Relaxed structures: YVO4

In YVO4, one V atom in 4 was replaced by In or Au. All runs used one cell of 24 atoms, in which the atoms and the lattice relaxed.

In substituting for V in YVO4 (I41/a), 1 in 4, spin-polarized, relaxed in r2SCAN (VASP):
24
Lattice="2.5787 2.6382 5.6096 2.5787 2.6382 -5.6096 -5.0164 5.1352 0" pbc="T T T"
O -1.106 5.953 -4.765
O 1.353 4.416 -4.645
In 0.035 2.603 -2.771
V 0.106 7.809 -2.786
O -0.616 6.493 -1.896
O 0.977 4.18 -1.736
O 3.163 3.839 -1.012
O 2.065 6.643 -1.012
O -1.593 3.852 -0.915
O -3.353 6.489 -0.915
V -2.394 2.607 -0.012
V 2.464 2.599 -0.012
Y 0.087 5.309 0.091
Y 0.124 10.308 0.091
O -1.261 7.026 0.844
O 1.296 3.427 0.965
O 4.11 4.359 1.826
O 1.118 6.123 1.826
O -1.24 4.434 1.87
O -3.706 5.907 1.87
Y 0.035 2.603 2.729
Y 0.106 7.809 2.779
O -1.751 6.487 3.714
O 1.672 3.664 3.873

In substituting for V in YVO4 (I41/a), 1 in 4, spin-polarized, relaxed in PBEsol (VASP):
24
Lattice="2.5613 2.5762 5.5469 2.5613 2.5762 -5.5469 -5.082 5.1118 0" pbc="T T T"
O -1.157 5.903 -4.658
O 1.292 4.326 -4.592
In 0.01 2.566 -2.755
Y 2.571 5.142 -2.765
O -0.715 6.405 -1.881
O 0.921 4.086 -1.726
O -1.711 3.798 -0.931
O 3.309 3.793 -0.93
O -3.351 6.446 -0.931
O 1.834 6.492 -0.93
V -2.481 2.545 -0.003
V 2.501 2.587 -0.003
Y 0.007 5.186 0.012
Y 0.054 10.21 0.012
O -1.344 6.917 0.889
O 1.289 3.382 0.955
O 4.076 4.244 1.753
O 1.067 6.041 1.753
O -1.263 4.379 1.859
O -3.798 5.865 1.859
Y 0.03 7.698 2.749
V -2.531 5.122 2.773
O -1.785 6.415 3.666
O 1.66 3.623 3.821

Au substituting for V in YVO4 (I41/a), 1 in 4, spin-polarized, relaxed in r2SCAN (VASP):
24
Lattice="2.5575 2.5601 5.5682 2.5575 2.5601 -5.5682 -5.1078 5.1129 0" pbc="T T T"
O 1.355 4.306 -4.815
O -1.253 5.735 -4.603
O 1.731 1.978 -3.445
Au 0.002 2.558 -2.759
V 0.005 7.675 -2.762
Y -2.552 5.115 -2.69
O 0.58 4.307 -2.151
O -0.813 6.491 -1.802
O 3.238 3.852 -0.921
O 1.881 6.385 -0.921
O -1.772 3.881 -0.827
O -3.332 6.348 -0.827
V -2.527 2.55 -0.011
V 2.531 2.567 -0.011
Y -0.043 5.204 0.004
Y 0.054 10.146 0.004
O 1.206 3.371 0.753
O -1.294 7.055 0.965
O -1.358 4.32 1.85
O -3.746 5.909 1.85
O 0.83 5.698 2.124
Y 0.002 2.558 2.675
O 1.981 3.37 3.417
O -1.734 6.298 3.766

Au substituting for V in YVO4 (I41/a), 1 in 4, spin-polarized, relaxed in PBEsol (VASP):
24
Lattice="2.5431 2.5527 5.5269 2.5431 2.5527 -5.5269 -5.0684 5.0877 0" pbc="T T T"
O 1.361 4.294 -4.783
O -1.246 5.715 -4.561
O 1.727 1.977 -3.416
Au 0.004 2.548 -2.705
Y -2.53 5.092 -2.673
V 0.013 7.645 -2.739
O 0.581 4.306 -2.144
O -0.807 6.464 -1.78
O 3.221 3.844 -0.923
O 1.874 6.359 -0.923
O -1.75 3.875 -0.823
O -3.31 6.309 -0.823
V -2.508 2.541 -0.015
V 2.517 2.556 -0.015
Y -0.029 5.184 0.003
Y 0.055 10.106 0.003
O 1.191 3.355 0.744
O -1.27 7.022 0.966
O -1.337 4.302 1.829
O -3.723 5.883 1.829
O 0.825 5.673 2.111
Y 0.004 2.548 2.654
O 1.97 3.343 3.383
O -1.709 6.273 3.747
